Crystal record: Co2Te3 (R-3)

Co2Te3 was built from Cr2Se3 (R-3) by replacing Se by Te, then replacing Cr by Co.

The geometry is from PBE (VASP, 500 eV cutoff) under symmetry constraints. Single-point runs followed with r2SCAN (VASP). Values from the machine-learned potential MACE-MPA-0 follow a separate relaxation.

Computing times, on virtual CPUs of a shared server
Method | k-points | One run
PBE (VASP) | 6×6×6 | 4 min on 4 CPUs
r2SCAN (VASP) | 6×6×6 | 7.5 min on 16 CPUs
MACE-MPA-0 | n/a | under 1 s on 1 CPU
One run is the wall time to compute the 10-atom cell from scratch, at fixed geometry with those k-points, plus any analysis of its bands, orbitals and charges, which differs between methods.

The density of states is a broadened average over interpolated bands, and can be 20% or more from the value at the Fermi level itself. The spins were started parallel, and another order may lie lower.

The crystal is trigonal (R-3). Its primitive cell in POSCAR format:
Co2Te3
1.0
3.341 1.9289 5.3863
-3.341 1.9289 5.3863
0 -3.8578 5.3863
Co Te
4 6
Direct
0 0 0
0.5 0.5 0.5
0.6691 0.6691 0.6691
0.3309 0.3309 0.3309
0.7473 0.0802 0.4112
0.0802 0.4112 0.7473
0.4112 0.7473 0.0802
0.2527 0.9198 0.5888
0.9198 0.5888 0.2527
0.5888 0.2527 0.9198

At 0 K, MACE-MPA-0 finds no imaginary vibration in a supercell of 80 atoms.

Property | Method and value
Formation energy (eV/atom) | PBE gives −0.166, MACE-MPA-0 gives −0.197
Spin moment per atom (μB) | PBE gives 0.13, r2SCAN gives 0.24
Volume per atom (Å³) | PBE gives 20.83, MACE-MPA-0 gives 20.95
Bulk modulus (GPa) | MACE-MPA-0 gives 71
Density of states at E_F (states/eV per atom) | PBE gives 0.70, r2SCAN gives 0.34

It has no band gap in PBE, and the states at the Fermi level are mainly Co d. In Quantum ESPRESSO, PBE gives a formation energy of −0.100 eV/atom.